Relaxed structures from a DFT study of interstitial C in ZnSe (F-43m)

They can include metastable forms and reference structures, such as a clean host or a free molecule. Learned potentials proposed many of the starting structures, and made any amorphous part.

A periodic cell (CSe27Zn27, charge +2), relaxed in r2SCAN:
55
Lattice="-8.4998 0 8.4998 0 8.4998 8.4998 -8.4998 8.4998 0" pbc="T T T"
Zn -2.897 2.861 0.087
Zn -5.615 5.538 0.094
Zn -0.377 0.344 0.414
Zn -5.612 2.858 2.813
Zn -2.898 5.583 2.803
Zn -8.477 5.63 2.903
Zn -5.677 8.447 2.9
Zn -11.324 8.458 2.878
Zn -8.49 11.303 2.881
Se -4.241 4.204 4.302
Se -7.086 7.044 4.293
Se -9.911 9.878 4.287
Zn -5.284 0.356 5.324
Zn -0.349 5.316 5.355
Zn -8.505 2.878 5.698
Zn -11.301 5.64 5.723
Zn -5.673 5.637 5.69
Zn -8.498 8.472 5.701
Zn -2.915 8.481 5.703
Zn -11.313 11.301 5.713
Zn -5.673 11.281 5.72
Se -7.089 4.228 7.114
Se -9.91 7.05 7.116
Se -4.274 7.052 7.11
Se -7.088 9.88 7.115
Se -12.729 9.906 7.159
Se -9.926 12.71 7.152
Zn -5.682 2.866 8.521
Zn -8.511 5.64 8.526
Zn -2.885 5.663 8.514
Zn -11.305 8.445 8.534
Zn -5.675 8.485 8.525
Zn -8.481 11.276 8.534
Se -12.767 7.058 9.941
Se -7.091 7.054 9.926
Se -9.939 9.898 9.94
Se -12.751 12.728 9.948
Se -9.901 4.206 9.957
Se -15.547 9.903 9.964
Se -4.244 9.862 9.96
Se -7.102 12.698 9.965
Se -9.933 15.51 9.972
Zn -5.687 5.664 11.314
Zn -8.504 8.478 11.284
Zn -11.346 11.313 11.361
Se -10.001 7.084 12.699
Se -7.109 9.949 12.707
Se -12.767 9.895 12.768
Se -15.552 12.715 12.773
Se -9.934 12.719 12.771
Se -12.736 15.516 12.77
Se -7.662 7.689 15.036
Se -9.991 9.952 15.597
Se -12.743 12.707 15.597
C -15.261 15.102 15.944

A periodic cell (CSe27Zn27, atomic moments summing to 1.2 μB), relaxed in r2SCAN:
55
Lattice="-8.4998 0 8.4998 0 8.4998 8.4998 -8.4998 8.4998 0" pbc="T T T"
Zn -11.291 8.473 2.836
Zn -5.711 8.514 2.88
Se -4.188 4.192 4.198
Se -7.043 6.986 4.221
Se -9.834 9.929 4.166
Zn -5.583 5.607 5.634
Zn -8.407 8.403 5.596
Zn -11.286 11.285 5.641
Zn -11.024 5.586 5.712
Zn -14.084 8.464 5.658
C -9.54 6.555 6.77
Se -10.505 8.093 6.945
Se -7.038 4.212 7.005
Se -7.052 9.87 7.041
Se -4.22 7.052 7.058
Se -12.904 10.082 7.106
Se -9.893 12.715 7.061
Zn -8.53 5.686 8.241
Zn -8.486 11.289 8.448
Zn -11.3 2.829 8.489
Zn -16.974 8.497 8.482
Zn -5.649 8.474 8.486
Zn -11.302 14.154 8.48
Zn -5.753 2.952 8.573
Zn -11.741 8.863 8.9
Se -9.887 4.312 9.826
Se -7.114 7.037 9.827
Se -7.021 12.684 9.845
Se -15.582 9.916 9.922
Se -4.197 9.864 9.884
Se -12.735 12.781 9.933
Se -9.873 15.548 9.892
Se -12.818 7.048 9.989
Se -9.903 9.97 9.988
Zn -8.441 14.109 11.243
Zn -8.495 2.909 11.266
Zn -11.279 5.658 11.319
Zn -5.649 5.733 11.333
Zn -8.469 8.453 11.292
Zn -5.617 11.287 11.286
Zn -11.356 11.374 11.37
Se -9.889 7.071 12.742
Se -7.009 9.833 12.695
Se -9.802 12.667 12.681
Se -15.555 12.763 12.727
Se -12.745 9.907 12.756
Se -12.642 15.515 12.786
Zn -8.411 11.253 14.113
Zn -11.309 8.495 14.158
Zn -14.141 11.364 14.162
Zn -16.97 14.158 14.157
Se -12.661 12.764 15.547
Se -9.877 9.903 15.556
Se -15.549 15.575 15.566
Zn -14.129 14.149 16.938

A periodic cell (CSe27Zn27, charge -1, atomic moments summing to 0.5 μB), relaxed in r2SCAN:
55
Lattice="-8.4998 0 8.4998 0 8.4998 8.4998 -8.4998 8.4998 0" pbc="T T T"
Zn -0.05 2.852 2.869
Zn -2.931 5.691 2.9
Zn -11.171 8.451 2.855
Zn -5.733 8.511 2.876
Se -4.356 4.22 4.236
Se -7.136 7.069 4.28
Se -9.971 9.958 4.308
Zn -2.935 2.878 5.687
Zn -5.676 5.689 5.709
Zn -0.075 5.668 5.698
Zn -8.573 8.496 5.661
Zn -5.712 11.321 5.713
Zn -2.961 8.499 5.823
Se -7.216 9.932 7.048
Se -7.146 4.256 7.085
Se -10.012 7.086 7.072
Se -12.831 9.921 7.101
Se -10.025 12.775 7.11
Se -4.452 7.136 7.196
Zn -11.113 3.029 8.382
Zn -5.751 2.854 8.523
Zn -8.598 5.661 8.464
Zn -2.937 5.753 8.505
Zn -11.399 8.524 8.515
Zn -0.034 8.473 8.495
Zn -8.57 11.376 8.498
Zn -5.716 14.154 8.531
Zn -6.094 8.656 8.805
Se -3.411 9.57 9.391
Se -12.81 7.096 9.941
Se -15.651 9.911 9.945
Se -9.976 9.918 9.935
Se -12.809 12.75 9.934
Se -7.103 12.714 9.916
Se -9.823 15.442 9.932
Se -9.934 4.332 9.997
Se -7.313 6.967 10.006
C -5.174 9.816 10.048
Zn -5.734 5.679 11.336
Zn -5.658 11.194 11.275
Zn -8.633 8.479 11.417
Zn -11.393 11.338 11.353
Zn -8.458 14.083 11.351
Se -12.792 15.643 12.683
Se -12.796 9.907 12.794
Se -7.17 9.894 12.752
Se -15.621 12.754 12.799
Se -9.971 12.753 12.759
Se -10.049 7.081 12.851
Zn -5.736 8.525 14.142
Zn -8.487 11.347 14.106
Zn -11.429 14.206 14.115
Se -9.821 9.915 15.483
Se -12.77 12.763 15.589
Se -15.597 15.557 15.578

A periodic cell (CSe64Zn64, charge -1, atomic moments summing to 0.5 μB), relaxed in r2SCAN:
129
Lattice="-11.333 0 11.333 0 11.333 11.333 -11.333 11.333 0" pbc="T T T"
Zn -0.011 2.83 2.832
Zn -8.475 5.654 2.836
Zn -2.849 5.659 2.866
Zn -11.296 8.48 2.851
Zn -5.669 8.495 2.852
Se -4.286 4.234 4.244
Se -9.925 9.922 4.242
Se -12.776 12.751 4.243
Se -7.081 7.062 4.253
Zn -8.475 2.846 5.64
Zn -8.541 8.468 5.624
Zn -2.845 2.851 5.659
Zn -5.622 5.703 5.71
Zn -0.013 5.661 5.666
Zn -11.35 11.338 5.653
Zn -5.659 11.31 5.69
Zn -8.513 14.16 5.666
Zn -2.881 8.493 5.77
Se -7.21 9.945 6.99
Se -7.085 4.247 7.064
Se -9.944 7.057 7.062
Se -12.753 9.91 7.079
Se -15.591 12.752 7.077
Se -9.96 12.766 7.072
Se -12.789 15.607 7.085
Se -4.375 7.162 7.177
Zn -11.293 2.867 8.472
Zn -5.673 2.851 8.494
Zn -8.566 5.597 8.467
Zn -2.878 5.751 8.486
Zn -11.321 8.5 8.498
Zn -14.17 11.339 8.492
Zn -8.515 11.372 8.492
Zn -5.678 14.132 8.517
Zn -11.369 14.186 8.486
Zn -6.061 8.651 8.707
Se -3.396 9.549 9.494
Se -9.939 4.233 9.936
Se -12.75 7.078 9.913
Se -15.584 9.912 9.914
Se -9.913 9.912 9.917
Se -12.752 12.746 9.917
Se -18.417 12.754 9.91
Se -7.13 12.778 9.921
Se -9.884 15.541 9.891
Se -15.58 15.591 9.909
Se -12.604 18.289 9.913
Se -7.256 6.953 9.956
C -5.212 9.864 9.954
Zn -5.714 11.204 11.229
Zn -11.363 5.652 11.347
Zn -5.671 5.686 11.304
Zn -14.168 8.495 11.34
Zn -22.649 11.34 11.335
Zn -17.004 11.337 11.333
Zn -11.322 11.331 11.331
Zn -19.825 14.174 11.339
Zn -14.166 14.176 11.326
Zn -8.505 14.16 11.333
Zn -11.245 16.918 11.342
Zn -5.67 16.989 11.336
Zn -8.505 19.829 11.328
Zn -8.539 8.475 11.378
Zn -2.871 14.157 11.352
Zn -13.9 19.759 11.411
Se -15.578 12.747 12.749
Se -4.301 12.681 12.68
Se -12.743 15.578 12.747
Se -7.082 15.568 12.746
Se -15.561 18.46 12.691
Se -12.781 4.241 12.768
Se -15.588 7.075 12.757
Se -9.974 7.062 12.783
Se -18.415 9.908 12.753
Se -12.749 9.914 12.753
Se -7.159 9.907 12.787
Se -21.232 12.756 12.762
Se -9.928 12.754 12.753
Se -18.406 15.589 12.751
Se -9.891 18.393 12.757
Se -12.675 21.282 12.83
Zn -5.678 8.524 14.118
Zn -2.871 11.352 14.148
Zn -5.651 14.128 14.122
Zn -14.189 17.02 14.119
Zn -8.512 5.663 14.161
Zn -11.374 8.485 14.202
Zn -19.822 11.337 14.178
Zn -14.161 11.331 14.176
Zn -8.514 11.333 14.163
Zn -17.005 14.167 14.166
Zn -11.337 14.169 14.16
Se -9.894 9.897 15.549
Se -12.794 7.081 15.626
Se -15.573 9.907 15.598
Se -18.401 12.748 15.598
Se -7.085 12.749 15.564
Se -12.739 12.756 15.578
Se -21.259 15.577 15.581
Se -15.567 15.582 15.563
Se -9.914 15.578 15.569
Se -18.395 18.404 15.554
Se -12.759 18.405 15.561
Se -15.592 21.245 15.572
Zn -11.249 11.352 16.925
Zn -8.482 8.49 16.968
Zn -5.674 11.341 16.983
Zn -14.177 14.154 17.001
Zn -16.997 16.989 16.979
Zn -11.347 16.988 16.969
Zn -14.166 19.834 16.983
Se -12.607 9.925 18.303
Se -15.554 12.722 18.444
Se -9.89 12.77 18.389
Se -18.396 15.56 18.4
Se -12.751 15.579 18.401
Se -21.214 18.394 18.388
Se -15.583 18.411 18.405
Se -18.42 21.249 18.403
Zn -13.895 11.474 19.75
Zn -8.507 11.342 19.82
Zn -19.815 16.977 19.815
Zn -14.165 16.993 19.828
Zn -22.645 19.809 19.802
Zn -17.005 19.832 19.823
Se -15.587 15.576 21.243
Se -18.417 18.405 21.244
Se -21.25 21.247 21.24
Se -12.659 12.853 21.287

A periodic cell (CSe27Zn27, charge -1, atomic moments summing to 0.5 μB), relaxed in r2SCAN:
55
Lattice="-8.4998 0 8.4998 0 8.4998 8.4998 -8.4998 8.4998 0" pbc="T T T"
Zn -8.498 8.561 0.1
Zn -5.64 2.838 2.83
Zn -5.768 8.56 2.81
Zn -0.231 3.257 3.072
Se -9.479 9.055 3.781
Se -4.234 4.252 4.212
Se -6.949 6.923 4.234
C -9.915 10.817 4.274
Zn -11.243 11.297 5.555
Zn -5.682 0.047 5.703
Zn -8.507 2.855 5.673
Zn -5.587 5.587 5.675
Zn -8.403 8.253 5.724
Se -7.115 9.881 7.022
Se -12.73 9.97 7.046
Se -7.073 4.246 7.086
Se -9.964 7.073 7.126
Se -4.253 7.089 7.074
Se -9.899 12.759 7.055
Zn -2.85 5.593 8.413
Zn -8.514 11.344 8.446
Zn -11.322 2.835 8.511
Zn -14.169 5.693 8.492
Zn -8.474 5.708 8.464
Zn -5.661 8.548 8.473
Zn -11.377 8.556 8.495
Zn -14.202 11.279 8.523
Se -9.963 4.378 9.82
Se -9.915 15.427 9.784
Se -12.8 7.149 9.905
Se -7.073 7.118 9.896
Se -9.923 9.937 9.908
Se -4.211 9.878 9.935
Se -12.763 12.746 9.892
Se -7.059 12.705 9.876
Se -15.67 10.051 9.997
Zn -11.426 16.752 11.23
Zn -11.385 5.721 11.297
Zn -5.637 5.711 11.292
Zn -8.511 8.521 11.326
Zn -11.351 11.361 11.329
Zn -8.472 14.145 11.294
Se -9.919 7.094 12.738
Se -12.764 9.917 12.736
Se -7.087 9.929 12.745
Se -9.92 12.761 12.748
Se -15.489 12.894 12.79
Se -12.803 15.566 12.796
Zn -14.185 11.34 14.14
Zn -8.485 5.728 14.207
Zn -11.337 8.517 14.157
Zn -11.346 14.165 14.175
Se -9.915 9.916 15.59
Se -12.766 12.728 15.594
Se -15.591 15.647 15.634

A periodic cell (CSe64Zn64, charge -1, atomic moments summing to 0.5 μB), relaxed in r2SCAN:
129
Lattice="-11.333 0 11.333 0 11.333 11.333 -11.333 11.333 0" pbc="T T T"
Zn -2.814 2.822 0.02
Zn -11.316 11.38 0.099
Zn -5.63 2.832 2.849
Zn -2.88 5.693 2.818
Zn -8.593 11.38 2.812
Zn -0.218 3.25 3.065
Se -12.342 11.878 3.827
Se -4.28 4.289 4.244
Se -7.047 7.044 4.226
Se -9.783 9.751 4.238
C -12.749 13.667 4.277
Zn -2.736 2.833 5.568
Zn -8.517 14.158 5.647
Zn -5.668 0.026 5.692
Zn -8.499 2.832 5.67
Zn -11.335 5.667 5.67
Zn -5.656 5.656 5.659
Zn -8.417 8.407 5.68
Zn -2.83 8.492 5.662
Zn -11.32 17.029 5.713
Zn -11.24 11.052 5.755
Se -9.953 12.713 7.035
Se -15.537 12.78 7.036
Se -7.074 4.241 7.081
Se -9.903 7.059 7.098
Se -4.255 7.083 7.087
Se -7.075 9.907 7.08
Se -12.747 15.628 7.113
Se -12.789 9.841 7.163
Zn -11.337 2.832 8.519
Zn -8.491 5.643 8.507
Zn -17.003 8.503 8.503
Zn -11.323 8.473 8.523
Zn -5.664 8.502 8.496
Zn -19.837 11.339 8.53
Zn -8.511 11.345 8.468
Zn -14.19 11.361 8.497
Zn -16.979 14.144 8.478
Zn -11.35 14.168 8.457
Zn -5.669 14.17 8.504
Zn -14.16 16.993 8.49
Zn -8.498 17 8.5
Se -9.905 4.245 9.918
Se -12.763 7.092 9.908
Se -7.079 7.081 9.913
Se -15.597 9.933 9.915
Se -9.912 9.922 9.906
Se -4.25 9.906 9.91
Se -7.075 12.726 9.906
Se -18.419 12.77 9.921
Se -12.748 12.751 9.912
Se -15.58 15.574 9.907
Se -9.906 15.551 9.896
Se -12.727 18.38 9.883
Zn -11.308 5.712 11.287
Zn -2.848 8.409 11.252
Zn -19.829 8.51 11.329
Zn -14.175 8.516 11.323
Zn -8.488 8.518 11.319
Zn -17.025 11.338 11.334
Zn -11.335 11.336 11.325
Zn -5.641 11.344 11.342
Zn -14.168 14.165 11.33
Zn -8.488 14.157 11.319
Zn -17.006 16.977 11.324
Zn -11.321 16.974 11.309
Zn -5.668 16.999 11.331
Zn -19.881 14.12 11.384
Se -12.792 4.383 12.648
Se -12.741 21.085 12.622
Se -15.613 7.122 12.731
Se -9.899 7.11 12.733
Se -12.748 9.918 12.747
Se -7.076 9.921 12.745
Se -15.589 12.749 12.749
Se -9.913 12.749 12.745
Se -7.064 15.55 12.739
Se -18.415 15.579 12.74
Se -12.75 15.581 12.749
Se -15.598 18.393 12.737
Se -9.886 18.368 12.721
Se -18.448 9.946 12.754
Se -4.209 12.713 12.784
Se -21.339 12.871 12.841
Zn -8.447 5.718 14.141
Zn -11.304 19.794 14.138
Zn -14.272 22.383 14.073
Zn -17.028 8.531 14.154
Zn -11.335 8.495 14.169
Zn -5.693 8.472 14.155
Zn -14.172 11.335 14.162
Zn -8.495 11.336 14.167
Zn -17.015 14.167 14.17
Zn -11.333 14.166 14.165
Zn -14.17 17.001 14.168
Zn -8.477 16.973 14.154
Se -12.749 7.079 15.58
Se -15.584 9.915 15.582
Se -9.914 9.919 15.583
Se -18.428 12.74 15.576
Se -12.751 12.748 15.585
Se -7.083 12.75 15.583
Se -15.586 15.578 15.586
Se -9.916 15.58 15.583
Se -21.138 15.728 15.628
Se -18.406 18.429 15.601
Se -12.749 18.41 15.583
Se -15.668 21.17 15.626
Zn -8.492 8.517 17.011
Zn -17.006 11.338 16.99
Zn -11.332 11.335 17.007
Zn -14.172 14.165 17.006
Zn -17.009 16.989 17.008
Zn -14.173 19.811 17.008
Se -12.751 9.915 18.42
Se -15.588 12.745 18.422
Se -9.916 12.748 18.425
Se -18.425 15.566 18.42
Se -12.75 15.576 18.422
Se -15.595 18.392 18.433
Se -21.232 18.456 18.449
Se -18.417 21.267 18.434
Zn -14.159 11.338 19.842
Zn -14.172 16.987 19.846
Zn -22.654 19.866 19.863
Se -18.415 18.414 21.25
Se -12.743 12.738 21.264
Se -15.584 15.564 21.262
Se -21.255 21.28 21.286

A periodic cell (CSe27Zn27, charge -1, atomic moments summing to 0.5 μB), relaxed in r2SCAN:
55
Lattice="-8.4998 0 8.4998 0 8.4998 8.4998 -8.4998 8.4998 0" pbc="T T T"
Zn -8.498 8.543 0.122
Zn -2.888 5.673 2.818
Zn -5.768 8.527 2.812
Zn -0.222 3.237 3.118
Se -9.513 9.053 3.788
Se -4.259 4.212 4.223
Se -6.981 6.908 4.226
C -9.917 10.823 4.341
Zn -11.285 11.289 5.596
Zn -5.693 0.035 5.706
Zn -5.622 5.564 5.663
Zn -8.437 8.231 5.715
Zn -2.849 8.491 5.665
Zn -5.692 11.324 5.654
Se -7.142 9.86 7.011
Se -7.085 4.209 7.093
Se -9.974 7.025 7.131
Se -4.276 7.053 7.069
Se -12.737 9.942 7.066
Se -9.917 12.757 7.069
Zn -2.866 5.589 8.43
Zn -5.702 8.511 8.447
Zn -8.54 11.325 8.447
Zn -8.495 5.658 8.477
Zn -11.374 8.515 8.498
Zn -14.217 11.243 8.534
Zn -2.834 11.31 8.521
Zn -5.673 14.169 8.499
Se -9.963 4.32 9.847
Se -9.926 15.425 9.805
Se -12.791 7.11 9.919
Se -7.1 7.088 9.895
Se -4.253 9.849 9.914
Se -9.938 9.917 9.913
Se -12.78 12.721 9.893
Se -7.076 12.679 9.874
Se -15.677 10.023 10.024
Zn -11.454 16.75 11.218
Zn -5.651 5.701 11.288
Zn -8.53 8.498 11.329
Zn -11.374 11.335 11.335
Zn -5.663 11.309 11.327
Zn -8.49 14.117 11.295
Se -9.929 7.064 12.747
Se -12.78 9.889 12.748
Se -7.108 9.904 12.75
Se -9.937 12.73 12.75
Se -15.481 12.886 12.803
Se -12.82 15.55 12.798
Zn -8.531 11.327 14.184
Zn -11.37 14.145 14.169
Zn -16.987 14.212 14.222
Se -9.926 9.88 15.606
Se -12.771 12.705 15.603
Se -15.591 15.63 15.645

A periodic cell (CSe64Zn64, charge -1, atomic moments summing to 0.5 μB), relaxed in r2SCAN:
129
Lattice="-11.333 0 11.333 0 11.333 11.333 -11.333 11.333 0" pbc="T T T"
Zn -2.83 2.831 0.001
Zn -11.309 11.318 0.021
Zn -8.472 8.553 0.108
Zn -0.039 2.846 2.824
Zn -5.75 8.545 2.813
Zn -14.133 11.332 2.849
Zn -8.696 11.753 3.092
Se -9.522 9.061 3.821
Se -4.214 4.208 4.226
Se -6.952 6.923 4.235
Se -12.78 12.783 4.248
C -9.895 10.851 4.314
Zn -11.241 11.335 5.588
Zn -8.5 2.832 5.67
Zn -5.587 5.574 5.676
Zn -8.412 8.225 5.741
Zn -14.166 8.526 5.694
Zn -16.998 11.328 5.671
Zn -5.677 11.327 5.653
Zn -14.157 14.154 5.661
Se -12.703 9.944 7.044
Se -7.125 9.884 7.029
Se -7.067 4.222 7.097
Se -4.245 7.074 7.076
Se -15.575 12.738 7.083
Se -9.91 12.807 7.121
Se -12.755 15.586 7.086
Se -9.95 7.009 7.157
Zn -8.49 5.634 8.523
Zn -14.165 5.667 8.505
Zn -2.834 5.672 8.493
Zn -16.998 8.507 8.534
Zn -11.349 8.52 8.499
Zn -5.685 8.514 8.459
Zn -19.836 11.328 8.52
Zn -14.144 11.312 8.484
Zn -8.519 11.338 8.456
Zn -2.83 11.337 8.505
Zn -16.991 14.138 8.51
Zn -11.324 14.171 8.496
Se -9.925 4.251 9.911
Se -12.757 7.093 9.918
Se -7.08 7.088 9.903
Se -15.578 9.935 9.926
Se -9.913 9.918 9.913
Se -4.246 9.893 9.898
Se -18.403 12.737 9.922
Se -12.744 12.746 9.909
Se -7.072 12.719 9.896
Se -15.578 15.579 9.912
Se -9.889 15.554 9.887
Se -12.749 18.407 9.909
Zn -8.474 2.867 11.293
Zn -16.992 5.677 11.331
Zn -11.336 5.674 11.326
Zn -5.657 5.684 11.316
Zn -14.184 8.5 11.336
Zn -8.501 8.502 11.325
Zn -11.334 11.332 11.329
Zn -5.655 11.322 11.315
Zn -14.169 14.148 11.326
Zn -8.486 14.141 11.31
Zn -11.346 16.917 11.258
Zn -14.149 19.844 11.335
Zn -17.04 11.285 11.388
Se -9.908 18.263 12.627
Se -12.771 4.281 12.736
Se -9.911 7.082 12.748
Se -7.079 9.914 12.745
Se -15.577 12.747 12.743
Se -9.915 12.746 12.749
Se -4.231 12.714 12.737
Se -21.281 12.866 12.66
Se -7.052 15.536 12.721
Se -18.398 15.608 12.732
Se -12.762 15.565 12.74
Se -15.578 18.419 12.743
Se -15.607 7.109 12.757
Se -12.752 9.914 12.751
Se -18.494 10.041 12.849
Se -12.716 21.214 12.777
Zn -16.937 14.226 14.138
Zn -8.472 16.963 14.136
Zn -11.449 19.558 14.071
Zn -14.186 5.692 14.157
Zn -11.334 8.5 14.163
Zn -14.178 11.333 14.171
Zn -8.498 11.332 14.165
Zn -5.644 14.137 14.153
Zn -11.334 14.168 14.167
Zn -19.834 16.991 14.17
Zn -14.192 16.977 14.157
Zn -16.995 19.835 14.167
Se -12.747 7.082 15.584
Se -15.592 9.909 15.578
Se -9.915 9.913 15.585
Se -12.749 12.744 15.586
Se -7.08 12.744 15.584
Se -18.286 12.908 15.638
Se -21.245 15.573 15.582
Se -15.568 15.599 15.603
Se -9.913 15.576 15.582
Se -12.834 18.339 15.628
Se -18.413 18.416 15.582
Se -15.581 21.247 15.583
Zn -14.171 8.505 16.99
Zn -11.336 11.331 17.006
Zn -14.173 14.156 17.008
Zn -22.658 16.991 16.996
Zn -16.986 17.021 17.012
Zn -11.339 16.977 17.006
Zn -19.828 19.833 17.006
Zn -19.811 14.202 17.053
Se -12.752 9.911 18.422
Se -15.586 12.735 18.424
Se -9.914 12.742 18.422
Se -12.757 15.557 18.433
Se -21.247 18.415 18.421
Se -15.579 18.435 18.44
Se -18.415 21.245 18.427
Se -18.391 15.63 18.456
Zn -16.993 14.168 19.837
Zn -11.337 14.15 19.846
Zn -22.655 19.838 19.843
Zn -19.815 17.04 19.868
Se -12.746 12.729 21.266
Se -15.577 15.581 21.254
Se -18.416 18.451 21.292
Se -21.238 21.234 21.268

A periodic cell (CSe27Zn27, charge +1, atomic moments summing to 0.6 μB), relaxed in r2SCAN:
55
Lattice="-8.4998 0 8.4998 0 8.4998 8.4998 -8.4998 8.4998 0" pbc="T T T"
Zn -5.828 5.718 0.114
Zn -5.633 2.816 2.844
Zn -0.021 2.804 2.81
Zn -8.315 5.829 2.775
Zn -11.336 8.493 2.857
Se -4.196 4.215 4.239
Se -6.875 7.123 4.218
Se -9.894 9.866 4.253
Zn -8.424 8.418 5.557
C -10.401 5.307 5.671
Zn -5.552 5.659 5.671
Zn -5.834 11.226 5.665
Zn -11.274 11.326 5.655
Zn -8.515 14.164 5.689
Zn -8.318 2.768 5.803
Se -9.736 6.742 6.778
Se -6.898 4.206 7.125
Se -4.197 7.094 7.112
Se -7.174 9.804 7.106
Se -12.72 9.895 7.05
Se -9.917 12.741 7.105
Zn -8.515 0.069 8.549
Zn -8.408 5.556 8.469
Zn -5.657 8.486 8.506
Zn -8.518 11.318 8.489
Zn -11.296 14.186 8.532
Zn -11.478 8.624 8.643
Zn -14.038 11.313 8.58
Se -9.905 4.234 9.887
Se -12.725 7.038 9.928
Se -7.136 7.073 9.866
Se -15.523 9.925 9.94
Se -4.247 9.886 9.926
Se -9.913 9.926 9.969
Se -7.125 12.692 9.969
Se -12.676 12.778 10
Se -9.892 15.605 9.955
Zn -11.277 5.643 11.346
Zn -5.784 5.631 11.278
Zn -8.504 8.461 11.349
Zn -14.017 8.596 11.334
Zn -11.222 11.455 11.456
Se -7.09 9.904 12.727
Se -13.001 15.687 12.657
Se -9.918 7.079 12.775
Se -12.672 10.009 12.815
Se -15.642 12.719 12.75
Se -9.498 12.819 12.813
Zn -11.298 8.523 14.199
Zn -5.775 8.539 14.225
Zn -12.291 14.033 14.167
Se -9.904 9.97 15.607
Se -15.651 15.606 15.631
Se -13.13 12.582 15.797
Zn -11.362 11.361 16.996

A periodic cell (CSe27Zn27, charge +1, atomic moments summing to 0.6 μB), relaxed in r2SCAN:
55
Lattice="-8.4998 0 8.4998 0 8.4998 8.4998 -8.4998 8.4998 0" pbc="T T T"
Zn -2.858 2.969 0.145
Zn -5.626 2.792 2.873
Zn -0.145 2.978 2.865
Se -4.25 4.277 4.249
Se -7.115 7.124 4.183
Se -9.929 9.9 4.207
Zn -2.874 2.792 5.625
Zn -8.356 2.967 5.644
Zn -5.604 5.808 5.598
Zn -8.511 8.523 5.649
Zn -8.55 14.008 5.578
Zn -11.331 5.676 5.668
Zn -5.662 11.291 5.664
Se -7.039 4.438 7.038
Se -9.938 7.118 7.061
Se -4.188 7.119 7.114
Se -12.792 9.9 7.069
Se -7.078 9.891 7.078
Se -9.94 12.657 7.06
Zn -5.633 2.978 8.353
Zn -11.424 14.007 8.449
C -8.487 0.885 8.514
Zn -8.5 5.777 8.499
Zn -11.35 8.523 8.488
Zn -5.651 8.523 8.51
Zn -8.5 11.293 8.499
Zn -5.576 14.008 8.548
Zn -8.492 15.995 8.51
Se -15.772 10.235 9.723
Se -12.816 7.125 9.885
Se -7.06 7.117 9.938
Se -9.921 9.891 9.922
Se -4.207 9.898 9.931
Se -12.793 12.684 9.949
Se -7.059 12.657 9.94
Se -9.961 4.437 9.96
Se -10.064 15.218 10.056
Zn -14.275 8.559 11.225
Zn -5.668 5.678 11.332
Zn -8.489 8.522 11.348
Zn -11.335 11.292 11.339
Zn -11.312 16.953 11.312
Zn -11.401 5.808 11.394
Zn -8.453 14.009 11.421
Se -15.551 12.685 12.707
Se -9.885 7.118 12.811
Se -12.749 9.869 12.75
Se -7.069 9.898 12.792
Se -9.942 12.682 12.799
Se -12.748 15.571 12.752
Zn -14.189 16.953 14.187
Zn -11.238 8.541 14.26
Se -15.441 15.219 15.44
Se -12.7 12.681 15.555
Se -9.711 10.21 15.793

A periodic cell (CSe27Zn27, charge +3, atomic moments summing to 0.7 μB), relaxed in r2SCAN:
55
Lattice="-8.4998 0 8.4998 0 8.4998 8.4998 -8.4998 8.4998 0" pbc="T T T"
Zn -2.833 0.028 2.832
Zn -5.653 2.853 2.824
Zn -2.788 5.63 2.859
Zn -5.615 8.356 2.891
Zn -8.512 11.33 2.863
Se -4.234 4.226 4.27
Se -7.118 7.023 4.289
Se -9.917 9.904 4.259
Zn -5.419 5.886 5.521
Zn -0.013 5.633 5.644
Zn -8.492 8.53 5.669
Zn -11.314 11.335 5.659
Se -9.879 7.028 7.041
Se -12.629 9.685 6.977
Se -4.212 7.246 7.062
Se -7.1 9.944 7.061
Se -9.927 12.726 7.083
Se -6.835 4.54 7.316
Zn -2.688 5.877 8.278
Zn -11.334 2.852 8.505
C -5.646 3.927 8.526
Zn -11.28 8.36 8.539
Zn -5.659 8.643 8.496
Zn -14.172 10.444 8.527
Zn -8.484 11.355 8.495
Zn -5.657 14.129 8.506
Zn -8.541 16.85 8.47
Zn -8.643 5.892 8.738
Se -12.929 13.041 9.72
Se -9.881 4.218 9.92
Se -12.723 6.998 9.94
Se -7.092 7.243 9.939
Se -9.935 9.911 9.866
Se -4.219 9.944 9.939
Se -7.068 12.716 9.915
Se -9.943 15.521 9.967
Se -15.705 9.666 10.057
Zn -8.454 14.116 11.299
Zn -8.547 8.586 11.387
Zn -5.892 5.89 11.487
Zn -11.201 11.147 11.459
Se -12.788 9.907 12.731
Se -15.574 12.723 12.733
Se -9.918 12.748 12.743
Se -12.699 15.529 12.727
Se -9.901 7.084 12.752
Se -7.023 9.907 12.777
Zn -8.659 11.121 13.997
Zn -11.255 8.588 14.112
Zn -14.195 16.863 14.126
Zn -14.164 11.351 14.18
Zn -11.362 14.114 14.205
Se -9.87 9.907 15.641
Se -12.747 12.716 15.594
Se -15.585 15.5 15.575
